Cs2HSeI (P21/m)

This crystal was modelled from K2HSBr (P21/m) by replacing Br by I, then replacing S by Se, then replacing K by Cs.

Method
We optimised the atoms and lattice with plane-wave r2SCAN in our DFT code, keeping the symmetry. We then ran the hybrid HSE06 (our DFT code) and TASK (VASP) on the result. For comparison we relaxed it with PBEsol (our DFT code).

Computing times, on virtual CPUs of a shared AMD EPYC server
Method | k-points | One run
r2SCAN (our DFT code) | 4×5×3 | 98 s on 1 CPU
PBEsol (our DFT code) | 4×5×3 | 55 s on 1 CPU
r2SCAN+D3(BJ) (VASP) | 4×5×3 | not given
TASK (VASP) | 4×5×3 | not given
HSE06 (our DFT code) | 2×3×2 | 66 s on 1 CPU
HISS (our DFT code) | 2×3×2 | 76 s on 1 CPU
One run is the wall time to compute the 10-atom cell from scratch, at fixed geometry with those k-points, plus any analysis of its bands, orbitals and charges, which differs between methods.

Spin-orbit coupling is left out of the properties listed below, though the crystal holds I. The formation energy's elemental references include the I2 molecule. TASK is a meta-GGA for band gaps, whose exchange depends strongly on the kinetic energy density, with LDA correlation.

Properties
Band gap (eV): r2SCAN gives 3.57, HSE06 gives 4.06, PBEsol gives 3.03, TASK gives 5.49
Formation energy (eV/atom): r2SCAN gives −1.268, PBEsol gives −1.110
Volume per atom (Å³): r2SCAN gives 44.13, PBEsol gives 41.57
Mean static permittivity: r2SCAN gives 5.5, PBEsol gives 6.2
Bulk modulus (GPa): PBEsol gives 9
Harmonic-mean electron mass (m_e): r2SCAN gives 0.383, PBEsol gives 0.351

In r2SCAN the gap is direct; the valence edge is mainly Se p. The machine-learned potential PET-OMAD-S+D3(BJ) has no result, as it relaxes the crystal to another structure.

Stability
At 0 K, r2SCAN finds no imaginary vibration at the zone centre.

Structure
The crystal is monoclinic (P21/m). Its primitive cell in extended XYZ format, in Å:
10
Lattice="7.6648 0 -0.0349 0 5.6276 0 -1.3803 0 10.2375" pbc="T T T"
H 3.872 4.221 7.711
H 2.412 1.407 2.492
Se 4.683 4.221 8.935
Se 1.602 1.407 1.268
Cs 1.204 4.221 3.731
Cs 5.081 1.407 6.471
Cs 0.822 4.221 9.135
Cs 5.462 1.407 1.067
I 5.036 4.221 3.752
I 1.249 1.407 6.451